Sc4Pt2AgZn (R-3m)

The starting structure is a calculated one from the Alexandria database (agm004789960).

Method
Our DFT code relaxed the cell in r2SCAN, with our DFT code's soft PAW datasets, plane waves to 500 eV, Gaussian smearing of 0.1 eV. That geometry also served for the hybrid HSE06 (our DFT code). A copy was also relaxed with PBEsol (our DFT code) and the machine-learned potential SevenNet-0.

Computing times, on virtual CPUs of a shared AMD EPYC server
Method | k-points | One run
r2SCAN (our DFT code) | 10×10×10 | 1.7 min on 1 CPU
r2SCAN (VASP) | 10×10×10 | not given
PBEsol (our DFT code) | 10×10×10 | 64 s on 1 CPU
r2SCAN+SOC (our DFT code) | 10×10×10 | 1.9 min on 2 CPUs
HSE06 (our DFT code) | 10×10×10 | 53 s on 16 CPUs
HISS (our DFT code) | 10×10×10 | 51 s on 16 CPUs
SevenNet-0 | n/a | under 1 s on 1 CPU
One run is the wall time to compute the 8-atom cell from scratch, at fixed geometry with those k-points, plus any analysis of its bands, orbitals and charges, which differs between methods.

HSE06 tends to make a metal's bands too wide and its moments too large, so a GGA is often nearer to measurement. The density of states is a broadened average over interpolated bands, and can be 20% or more from the value at the Fermi level itself.

Properties
Property | Method and value
Formation energy (eV/atom) | r2SCAN gives −0.871, PBEsol gives −0.804, SevenNet-0 gives −0.851
Volume per atom (Å³) | r2SCAN gives 18.27, PBEsol gives 17.84, SevenNet-0 gives 18.76
Bulk modulus (GPa) | PBEsol gives 120, SevenNet-0 gives 103
Density of states at E_F (states/eV per atom) | r2SCAN gives 0.57, HSE06 gives 0.46, PBEsol gives 0.66
Shear modulus (GPa) | PBEsol gives 41, SevenNet-0 gives 20
Debye temperature from elasticity (K) | PBEsol gives 278, SevenNet-0 gives 199
Highest phonon at Γ (cm⁻¹) | PBEsol gives 240, SevenNet-0 gives 199

It has no band gap in r2SCAN. It has none in HSE06 or HISS either.

Stability
At 0 K, PBEsol finds no imaginary vibration at the zone centre.

Structure
The crystal is trigonal (R-3m). Its primitive cell in fractional coordinates:
a, b, c = 4.69, 4.69, 8.136 Å; α, β, γ = 73.25°, 90°, 120°
Sc 0.126 0.2519 0.6221
Sc 0.874 0.7481 0.3779
Sc 0.3762 0.7523 0.8715
Sc 0.6238 0.2477 0.1285
Zn 0.5 0 0.5
Ag 0 0 0
Pt 0.2488 0.4976 0.2535
Pt 0.7512 0.5024 0.7465